Orthorhombic Mg6ZnO7 from first principles

The starting structure is that of MgO (Fm-3m), with 1/7 of the Mg replaced by Zn in one ordered arrangement.

r2SCAN: meta-GGA DFT (VASP), gave the structure
HSE06: hybrid DFT (VASP), at the r2SCAN geometry

Computing times, on virtual CPUs of a shared AMD EPYC server
Method | k-points | One run
r2SCAN (VASP) | 9×9×9 | 5.8 min on 8 CPUs
TASK (VASP) | 9×9×9 | 6.2 min on 4 CPUs
HSE12 (VASP) | 5×5×5 | 24 min on 16 CPUs
HSE06 (VASP) | 5×5×5 | 22 min on 16 CPUs
HSE06+BSE (VASP) | 7×7×7 | 47 min on 16 CPUs
One run is the wall time to compute the 14-atom cell from scratch, at fixed geometry with those k-points, plus any analysis of its bands, orbitals and charges, which differs between methods. The time of a method with +BSE in its name includes its semilocal bands and screening, but not the run whose gap it borrows.

For the thermal conductivity, force constants were fitted to randomly displaced supercells, with k-meshes of their own, for the phonons' Boltzmann equation with three-phonon, four-phonon and isotope scattering. The crystal is perfect, ordered and at its 0 K volume, and conduction and scattering by electrons are left out. With r2SCAN or PBEsol, half of about 90 measured crystals came within a fifth and nine in ten within a factor of 2, not counting the softest and most anharmonic, for which no value is given. Heat that tunnels between modes is added, by Wigner's formula. Where no program gave Born charges under r2SCAN, PBEsol's were used, which in eleven tests changed a value by up to 4%. A random alloy can conduct several times less than an ordered one, and tens of times less if its masses differ widely. A learned potential lacks long-range dipole forces, and is typically 10 to 25% from DFT.

The crystal is orthorhombic (Immm). Its primitive cell in POSCAR format:
Mg6ZnO7
1.0
-2.9762 0 0
0 4.2053 0
1.4881 -2.1026 -10.415
O Mg Zn
7 6 1
Direct
0.2146 0.7146 0.4293
0.7854 0.2854 0.5707
0.357 0.857 0.714
0.9264 0.4264 0.8528
0.5 0 0
0.0736 0.5736 0.1472
0.643 0.143 0.286
0.2142 0.2142 0.4285
0.7858 0.7858 0.5715
0.3564 0.3564 0.7128
0.9284 0.9284 0.8568
0.0716 0.0716 0.1432
0.6436 0.6436 0.2872
0.5 0.5 0

Property | r2SCAN | HSE06
Band gap (eV) | 4.24 | 5.35
Formation energy (eV/atom) | −2.830 | n/a
Volume per atom (Å³) | 9.31 | n/a
Mean lattice thermal conductivity at 300 K (W/(m K)) | 21.7 | n/a

In r2SCAN the gap is indirect; the valence edge is mainly O p; the conduction edge is mainly O s, Zn s and Mg s. Excitons were added by the Bethe-Salpeter equation (HSE06+BSE, in VASP), on r2SCAN bands moved rigidly to the gap of HSE06. In tests, such excitons' binding energies lay 10 to 90% above those of published calculations. The ions are held still. In a polar crystal their screening weakens the real binding, at times severalfold if it is well under 1 eV. The equation's k-mesh and limited bands can put its refractive index 5% off, or 10% near the absorption edge. HSE06's gap is often 1 to 3 eV too narrow in a wide-gap crystal, and about 1 eV in a thin film, which puts the excitons too low by as much, and an index up to 15% too high. In HSE06+BSE, the lowest direct exciton's binding energy is 0.80 eV and the mean refractive index at 589 nm is 1.79. The binding energy counts from the smallest direct gap, and that exciton is dark or weak.

At 0 K, PBEsol in the program VASP finds no imaginary vibration at the zone centre.